Relaxed structures: Sc2H2FBr3

In Sc2H2FBr3, every Sc atom was replaced by Al, Y or In. Each began in the structure of Sc2H2FBr3, and the atoms and the lattice relaxed within its symmetry.

Al2H2FBr3 (P3m1), unstable to distortion according to a learned potential, relaxed in rev-vdW-DF2 (VASP):
{"group": "P3m1", "cell": {"a": 3.341, "c": 12.917}, "sites": [["Al", "1b", "1/3", "2/3", 0.0167], ["Al", "1b", "1/3", "2/3", 0.4687], ["Br", "1a", 0, 0, 0.6144], ["Br", "1c", "2/3", "1/3", 0.1618], ["Br", "1c", "2/3", "1/3", 0.8712], ["F", "1a", 0, 0, 0.3815], ["H", "1a", 0, 0, 0.0165], ["H", "1c", "2/3", "1/3", 0.4655]]}

Al2H2FBr3 (P3m1), unstable to distortion according to a learned potential, relaxed in r2SCAN+D3(BJ) (VASP):
{"group": "P3m1", "cell": {"a": 3.318, "c": 12.865}, "sites": [["Al", "1b", "1/3", "2/3", 0.0177], ["Al", "1b", "1/3", "2/3", 0.4679], ["Br", "1a", 0, 0, 0.612], ["Br", "1c", "2/3", "1/3", 0.1615], ["Br", "1c", "2/3", "1/3", 0.8739], ["F", "1a", 0, 0, 0.3814], ["H", "1a", 0, 0, 0.0177], ["H", "1c", "2/3", "1/3", 0.464]]}

Y2H2FBr3 (P3m1), relaxed in rev-vdW-DF2 (VASP):
{"group": "P3m1", "cell": {"a": 3.738, "c": 12.707}, "sites": [["Br", "1a", 0, 0, 0.6185], ["Br", "1c", "2/3", "1/3", 0.1721], ["Br", "1c", "2/3", "1/3", 0.8672], ["F", "1a", 0, 0, 0.3752], ["H", "1a", 0, 0, 0.0199], ["H", "1c", "2/3", "1/3", 0.4639], ["Y", "1b", "1/3", "2/3", 0.0184], ["Y", "1b", "1/3", "2/3", 0.461]]}

Y2H2FBr3 (P3m1), relaxed in r2SCAN+D3(BJ) (VASP):
{"group": "P3m1", "cell": {"a": 3.74, "c": 12.689}, "sites": [["Br", "1a", 0, 0, 0.6173], ["Br", "1c", "2/3", "1/3", 0.1731], ["Br", "1c", "2/3", "1/3", 0.8685], ["F", "1a", 0, 0, 0.3755], ["H", "1a", 0, 0, 0.0211], ["H", "1c", "2/3", "1/3", 0.4615], ["Y", "1b", "1/3", "2/3", 0.0193], ["Y", "1b", "1/3", "2/3", 0.4599]]}

In2H2FBr3 (P3m1), unstable to distortion according to a learned potential, relaxed in rev-vdW-DF2 (VASP):
{"group": "P3m1", "cell": {"a": 3.617, "c": 13.172}, "sites": [["Br", "1a", 0, 0, 0.6203], ["Br", "1c", "2/3", "1/3", 0.172], ["Br", "1c", "2/3", "1/3", 0.8635], ["F", "1a", 0, 0, 0.3766], ["H", "1a", 0, 0, 0.0178], ["H", "1c", "2/3", "1/3", 0.4613], ["In", "1b", "1/3", "2/3", 0.018], ["In", "1b", "1/3", "2/3", 0.4666]]}

In2H2FBr3 (P3m1), unstable to distortion according to a learned potential, relaxed in r2SCAN+D3(BJ) (VASP):
{"group": "P3m1", "cell": {"a": 3.594, "c": 13.113}, "sites": [["Br", "1a", 0, 0, 0.6178], ["Br", "1c", "2/3", "1/3", 0.1718], ["Br", "1c", "2/3", "1/3", 0.8663], ["F", "1a", 0, 0, 0.3772], ["H", "1a", 0, 0, 0.0192], ["H", "1c", "2/3", "1/3", 0.4593], ["In", "1b", "1/3", "2/3", 0.0189], ["In", "1b", "1/3", "2/3", 0.4654]]}

Y2H2FBr3 (P3m1), held on the lattice of Sc2H2FBr3, relaxed in HSE06+D3 (VASP):
{"group": "P3m1", "cell": {"a": 3.496, "c": 13.086}, "sites": [["Br", "1a", 0, 0, 0.6195], ["Br", "1c", "2/3", "1/3", 0.1679], ["Br", "1c", "2/3", "1/3", 0.8647], ["F", "1a", 0, 0, 0.3757], ["H", "1a", 0, 0, 0.0167], ["H", "1c", "2/3", "1/3", 0.4711], ["Y", "1b", "1/3", "2/3", 0.0156], ["Y", "1b", "1/3", "2/3", 0.4649]]}

Y2H2FBr3 (P3m1), held on the lattice of Sc2H2FBr3, relaxed in rev-vdW-DF2 (VASP):
{"group": "P3m1", "cell": {"a": 3.501, "c": 12.703}, "sites": [["Br", "1a", 0, 0, 0.6233], ["Br", "1c", "2/3", "1/3", 0.1741], ["Br", "1c", "2/3", "1/3", 0.8601], ["F", "1a", 0, 0, 0.3708], ["H", "1a", 0, 0, 0.0175], ["H", "1c", "2/3", "1/3", 0.4706], ["Y", "1b", "1/3", "2/3", 0.0165], ["Y", "1b", "1/3", "2/3", 0.4632]]}

Y2H2FBr3 (P3m1), held on the lattice of Sc2H2FBr3, relaxed in r2SCAN+D3(BJ) (VASP):
{"group": "P3m1", "cell": {"a": 3.503, "c": 12.655}, "sites": [["Br", "1a", 0, 0, 0.6226], ["Br", "1c", "2/3", "1/3", 0.1752], ["Br", "1c", "2/3", "1/3", 0.861], ["F", "1a", 0, 0, 0.3711], ["H", "1a", 0, 0, 0.0185], ["H", "1c", "2/3", "1/3", 0.4682], ["Y", "1b", "1/3", "2/3", 0.0172], ["Y", "1b", "1/3", "2/3", 0.4623]]}
